Relaxed structures: PNO

In PNO, every P atom was replaced by As or Sb. Each began in the structure of PNO, and the atoms and the lattice relaxed within its symmetry.

PNO (Cc), relaxed in LDA (SIESTA):
{"group": "Cc", "cell": {"a": 6.405, "b": 6.426, "c": 4.567, "beta": 130.17}, "sites": [["N", "4a", 0.3178, 0.1687, 0.25], ["O", "4a", 0.4178, 0.4314, 0.7509], ["P", "4a", 0.0006, 0.14, 0.9999]]}

AsNO (Cc), held on the lattice of PNO, relaxed in LDA (SIESTA):
{"group": "Cc", "cell": {"a": 6.404, "b": 6.426, "c": 4.567, "beta": 130.17}, "sites": [["As", "4a", 0.002, 0.1439, 0.9999], ["N", "4a", 0.3509, 0.1273, 0.2445], ["O", "4a", 0.3833, 0.4003, 0.7565]]}
